Relaxed structures: Co3NiGe2

In Co3NiGe2, a fraction x of the Ge atoms was replaced by Si. Every composition used one cell of 12 atoms with 4 of these sites, and the atoms and the lattice relaxed.

Co3NiGe2 (Pm), spin-polarized, relaxed in r2SCAN (VASP):
{"group": "Pm", "cell": {"a": 4.987, "b": 3.818, "c": 7.185, "beta": 90.99}, "sites": [["Co", "1a", 0.3173, 0, 0.6867], ["Co", "1a", 0.4626, 0, 0.0246], ["Co", "1a", 0.8289, 0, 0.3159], ["Co", "1a", 0.9577, 0, 0.9723], ["Co", "1b", 0.1797, 0.5, 0.1863], ["Co", "1b", 0.5382, 0.5, 0.4702], ["Ge", "1a", 0.3019, 0, 0.351], ["Ge", "1a", 0.79, 0, 0.6417], ["Ge", "1b", 0.203, 0.5, 0.8606], ["Ge", "1b", 0.7071, 0.5, 0.1481], ["Ni", "1b", 0.0422, 0.5, 0.5297], ["Ni", "1b", 0.6714, 0.5, 0.8128]]}

Co6Ni2SiGe3 (Pm), spin-polarized, relaxed in PBEsol (VASP):
{"group": "Pm", "cell": {"a": 4.944, "b": 3.744, "c": 7.123, "beta": 90.75}, "sites": [["Co", "1a", 0.3252, 0, 0.6848], ["Co", "1a", 0.4603, 0, 0.0293], ["Co", "1a", 0.8311, 0, 0.3219], ["Co", "1a", 0.954, 0, 0.9625], ["Co", "1b", 0.1758, 0.5, 0.1843], ["Co", "1b", 0.5438, 0.5, 0.4733], ["Ge", "1a", 0.3046, 0, 0.3541], ["Ge", "1b", 0.2011, 0.5, 0.8586], ["Ge", "1b", 0.7054, 0.5, 0.1466], ["Ni", "1b", 0.0384, 0.5, 0.5328], ["Ni", "1b", 0.673, 0.5, 0.8104], ["Si", "1a", 0.7875, 0, 0.6415]]}

Co3NiSiGe (Pm), spin-polarized, relaxed in r2SCAN (VASP):
{"group": "Pm", "cell": {"a": 4.938, "b": 3.748, "c": 7.102, "beta": 91.11}, "sites": [["Co", "1a", 0.3141, 0, 0.6875], ["Co", "1a", 0.457, 0, 0.026], ["Co", "1a", 0.8379, 0, 0.3168], ["Co", "1a", 0.9622, 0, 0.9685], ["Co", "1b", 0.182, 0.5, 0.1859], ["Co", "1b", 0.5345, 0.5, 0.4672], ["Ge", "1a", 0.7902, 0, 0.6418], ["Ge", "1b", 0.7063, 0.5, 0.1481], ["Ni", "1b", 0.0478, 0.5, 0.5303], ["Ni", "1b", 0.6623, 0.5, 0.8141], ["Si", "1a", 0.3021, 0, 0.3514], ["Si", "1b", 0.2036, 0.5, 0.8623]]}

Co3NiSiGe (Pm), spin-polarized, relaxed in PBEsol (VASP):
{"group": "Pm", "cell": {"a": 4.922, "b": 3.705, "c": 7.091, "beta": 91.04}, "sites": [["Co", "1a", 0.3153, 0, 0.6869], ["Co", "1a", 0.4555, 0, 0.0311], ["Co", "1a", 0.841, 0, 0.3169], ["Co", "1a", 0.9615, 0, 0.9644], ["Co", "1b", 0.181, 0.5, 0.1841], ["Co", "1b", 0.538, 0.5, 0.467], ["Ge", "1a", 0.7909, 0, 0.6422], ["Ge", "1b", 0.7053, 0.5, 0.1472], ["Ni", "1b", 0.0498, 0.5, 0.5282], ["Ni", "1b", 0.6578, 0.5, 0.817], ["Si", "1a", 0.3049, 0, 0.3538], ["Si", "1b", 0.1989, 0.5, 0.861]]}

Co6Ni2Si3Ge (Pm), spin-polarized, relaxed in PBEsol (VASP):
{"group": "Pm", "cell": {"a": 4.881, "b": 3.692, "c": 7.036, "beta": 90.77}, "sites": [["Co", "1a", 0.3195, 0, 0.6853], ["Co", "1a", 0.4565, 0, 0.0291], ["Co", "1a", 0.8395, 0, 0.3219], ["Co", "1a", 0.96, 0, 0.9602], ["Co", "1b", 0.1806, 0.5, 0.1851], ["Co", "1b", 0.5381, 0.5, 0.4703], ["Ge", "1b", 0.7051, 0.5, 0.1469], ["Ni", "1b", 0.0414, 0.5, 0.5339], ["Ni", "1b", 0.6651, 0.5, 0.8113], ["Si", "1a", 0.3062, 0, 0.3545], ["Si", "1a", 0.7879, 0, 0.6418], ["Si", "1b", 0.2001, 0.5, 0.8596]]}

Co3NiSi2 (Pm), spin-polarized, relaxed in PBEsol (VASP):
{"group": "Pm", "cell": {"a": 4.842, "b": 3.671, "c": 6.988, "beta": 90.92}, "sites": [["Co", "1a", 0.3206, 0, 0.6858], ["Co", "1a", 0.4632, 0, 0.0326], ["Co", "1a", 0.8345, 0, 0.3156], ["Co", "1a", 0.9597, 0, 0.9641], ["Co", "1b", 0.1746, 0.5, 0.1839], ["Co", "1b", 0.5398, 0.5, 0.4678], ["Ni", "1b", 0.0411, 0.5, 0.532], ["Ni", "1b", 0.6671, 0.5, 0.8162], ["Si", "1a", 0.3074, 0, 0.3526], ["Si", "1a", 0.7898, 0, 0.6414], ["Si", "1b", 0.1996, 0.5, 0.8598], ["Si", "1b", 0.7027, 0.5, 0.1484]]}
